Relaxed structures: In5SbAs4

Hydrostatic pressure was applied to In5SbAs4. The atoms and the lattice relaxed at each pressure.

In5SbAs4 (I4/mmm), at 0.5 GPa, relaxed in r2SCAN (VASP):
{"group": "I4/mmm", "cell": {"a": 4.073, "c": 28.813}, "sites": [["As", "4e", 0, 0, 0.2018], ["As", "4e", 0, 0, 0.398], ["In", "2b", 0, 0, 0.5], ["In", "4e", 0, 0, 0.1051], ["In", "4e", 0, 0, 0.3], ["Sb", "2a", 0, 0, 0]]}

In5SbAs4 (I4/mmm), at 0.5 GPa, relaxed in PBEsol (VASP):
{"group": "I4/mmm", "cell": {"a": 4.048, "c": 28.621}, "sites": [["As", "4e", 0, 0, 0.202], ["As", "4e", 0, 0, 0.3987], ["In", "2b", 0, 0, 0.5], ["In", "4e", 0, 0, 0.1049], ["In", "4e", 0, 0, 0.3004], ["Sb", "2a", 0, 0, 0]]}

In5SbAs4 (I4/mmm), at 1 GPa, relaxed in r2SCAN (VASP):
{"group": "I4/mmm", "cell": {"a": 4.064, "c": 28.747}, "sites": [["As", "4e", 0, 0, 0.2019], ["As", "4e", 0, 0, 0.398], ["In", "2b", 0, 0, 0.5], ["In", "4e", 0, 0, 0.105], ["In", "4e", 0, 0, 0.3001], ["Sb", "2a", 0, 0, 0]]}

In5SbAs4 (I4/mmm), at 1 GPa, relaxed in PBEsol (VASP):
{"group": "I4/mmm", "cell": {"a": 4.038, "c": 28.553}, "sites": [["As", "4e", 0, 0, 0.202], ["As", "4e", 0, 0, 0.3988], ["In", "2b", 0, 0, 0.5], ["In", "4e", 0, 0, 0.1049], ["In", "4e", 0, 0, 0.3005], ["Sb", "2a", 0, 0, 0]]}

In5SbAs4 (I4/mmm), at 2 GPa, relaxed in r2SCAN (VASP):
{"group": "I4/mmm", "cell": {"a": 4.046, "c": 28.617}, "sites": [["As", "4e", 0, 0, 0.2019], ["As", "4e", 0, 0, 0.3982], ["In", "2b", 0, 0, 0.5], ["In", "4e", 0, 0, 0.105], ["In", "4e", 0, 0, 0.3002], ["Sb", "2a", 0, 0, 0]]}

In5SbAs4 (I4/mmm), at 2 GPa, relaxed in PBEsol (VASP):
{"group": "I4/mmm", "cell": {"a": 4.02, "c": 28.426}, "sites": [["As", "4e", 0, 0, 0.202], ["As", "4e", 0, 0, 0.3989], ["In", "2b", 0, 0, 0.5], ["In", "4e", 0, 0, 0.1049], ["In", "4e", 0, 0, 0.3005], ["Sb", "2a", 0, 0, 0]]}
